Relaxed structures: Ba3MoO6

Biaxial strain was applied to Ba3MoO6 in the (010) plane. Positive strain is tensile. Indices refer to the conventional cell of the ordered crystal (C2/m). The atoms and the rest of the lattice relaxed, so that the only stress is the imposed one.

Ba3MoO6 (C2/m), -1% biaxial strain in the (010) plane, relaxed in r2SCAN:
{"group": "C2/m", "cell": {"a": 10.395, "b": 6.152, "c": 6.252, "beta": 123.35}, "sites": [["Ba", "2a", 0, 0, 0], ["Ba", "4i", 0.2439, 0, 0.7279], ["Mo", "2d", 0, 0.5, 0.5], ["O", "4i", 0.2054, 0.5, 0.8024], ["O", "8j", 0.0591, 0.2787, 0.3509]]}

Ba3MoO6 (C2/m), -1% biaxial strain in the (010) plane, relaxed in PBEsol:
{"group": "C2/m", "cell": {"a": 10.287, "b": 6.097, "c": 6.204, "beta": 123.1}, "sites": [["Ba", "2a", 0, 0, 0], ["Ba", "4i", 0.2435, 0, 0.7261], ["Mo", "2d", 0, 0.5, 0.5], ["O", "4i", 0.2055, 0.5, 0.8058], ["O", "8j", 0.0618, 0.2771, 0.3526]]}

Ba3MoO6 (C2/m), -1% biaxial strain in the (010) plane, relaxed in r2SCAN+D3(BJ):
{"group": "C2/m", "cell": {"a": 10.362, "b": 6.127, "c": 6.239, "beta": 123.42}, "sites": [["Ba", "2a", 0, 0, 0], ["Ba", "4i", 0.244, 0, 0.7289], ["Mo", "2d", 0, 0.5, 0.5], ["O", "4i", 0.2059, 0.5, 0.8034], ["O", "8j", 0.0593, 0.2782, 0.351]]}

Ba3MoO6 (C2/m), +1% biaxial strain in the (010) plane, relaxed in r2SCAN:
{"group": "C2/m", "cell": {"a": 10.605, "b": 6.032, "c": 6.378, "beta": 123.35}, "sites": [["Ba", "2a", 0, 0, 0], ["Ba", "4i", 0.2417, 0, 0.7258], ["Mo", "2d", 0, 0.5, 0.5], ["O", "4i", 0.2033, 0.5, 0.798], ["O", "8j", 0.0585, 0.2751, 0.3536]]}

Ba3MoO6 (C2/m), +1% biaxial strain in the (010) plane, relaxed in PBEsol:
{"group": "C2/m", "cell": {"a": 10.494, "b": 5.976, "c": 6.329, "beta": 123.1}, "sites": [["Ba", "2a", 0, 0, 0], ["Ba", "4i", 0.2418, 0, 0.7243], ["Mo", "2d", 0, 0.5, 0.5], ["O", "4i", 0.2034, 0.5, 0.8012], ["O", "8j", 0.0611, 0.2736, 0.3551]]}

Ba3MoO6 (C2/m), +1% biaxial strain in the (010) plane, relaxed in r2SCAN+D3(BJ):
{"group": "C2/m", "cell": {"a": 10.572, "b": 6.006, "c": 6.365, "beta": 123.42}, "sites": [["Ba", "2a", 0, 0, 0], ["Ba", "4i", 0.242, 0, 0.7272], ["Mo", "2d", 0, 0.5, 0.5], ["O", "4i", 0.2039, 0.5, 0.799], ["O", "8j", 0.0586, 0.2746, 0.3536]]}

Ba3MoO6 (C2/m), +2% biaxial strain in the (010) plane, relaxed in r2SCAN:
{"group": "C2/m", "cell": {"a": 10.71, "b": 5.975, "c": 6.442, "beta": 123.35}, "sites": [["Ba", "2a", 0, 0, 0], ["Ba", "4i", 0.2401, 0, 0.7243], ["Mo", "2d", 0, 0.5, 0.5], ["O", "4i", 0.2023, 0.5, 0.7953], ["O", "8j", 0.0578, 0.2734, 0.3544]]}

Ba3MoO6 (C2/m), +2% biaxial strain in the (010) plane, relaxed in PBEsol:
{"group": "C2/m", "cell": {"a": 10.598, "b": 5.919, "c": 6.392, "beta": 123.1}, "sites": [["Ba", "2a", 0, 0, 0], ["Ba", "4i", 0.2402, 0, 0.7227], ["Mo", "2d", 0, 0.5, 0.5], ["O", "4i", 0.2024, 0.5, 0.7984], ["O", "8j", 0.0605, 0.2718, 0.3559]]}

Ba3MoO6 (C2/m), +2% biaxial strain in the (010) plane, relaxed in r2SCAN+D3(BJ):
{"group": "C2/m", "cell": {"a": 10.676, "b": 5.95, "c": 6.428, "beta": 123.42}, "sites": [["Ba", "2a", 0, 0, 0], ["Ba", "4i", 0.2405, 0, 0.7258], ["Mo", "2d", 0, 0.5, 0.5], ["O", "4i", 0.2029, 0.5, 0.7965], ["O", "8j", 0.058, 0.2729, 0.3545]]}

Ba3MoO6 (C2/m), +2% biaxial strain in the (010) plane, other dimensions held, relaxed in r2SCAN:
{"group": "C2/m", "cell": {"a": 10.71, "b": 6.09, "c": 6.442, "beta": 123.35}, "sites": [["Ba", "2a", 0, 0, 0], ["Ba", "4i", 0.2404, 0, 0.7219], ["Mo", "2d", 0, 0.5, 0.5], ["O", "4i", 0.202, 0.5, 0.7949], ["O", "8j", 0.0578, 0.2761, 0.3538]]}

Ba3MoO6 (C2/m), +2% biaxial strain in the (010) plane, other dimensions held, relaxed in PBEsol:
{"group": "C2/m", "cell": {"a": 10.598, "b": 6.035, "c": 6.392, "beta": 123.1}, "sites": [["Ba", "2a", 0, 0, 0], ["Ba", "4i", 0.2405, 0, 0.7198], ["Mo", "2d", 0, 0.5, 0.5], ["O", "4i", 0.202, 0.5, 0.798], ["O", "8j", 0.0604, 0.2745, 0.3553]]}

Ba3MoO6 (C2/m), +2% biaxial strain in the (010) plane, other dimensions held, relaxed in r2SCAN+D3(BJ):
{"group": "C2/m", "cell": {"a": 10.676, "b": 6.065, "c": 6.428, "beta": 123.42}, "sites": [["Ba", "2a", 0, 0, 0], ["Ba", "4i", 0.2407, 0, 0.7234], ["Mo", "2d", 0, 0.5, 0.5], ["O", "4i", 0.2026, 0.5, 0.796], ["O", "8j", 0.0579, 0.2756, 0.3538]]}
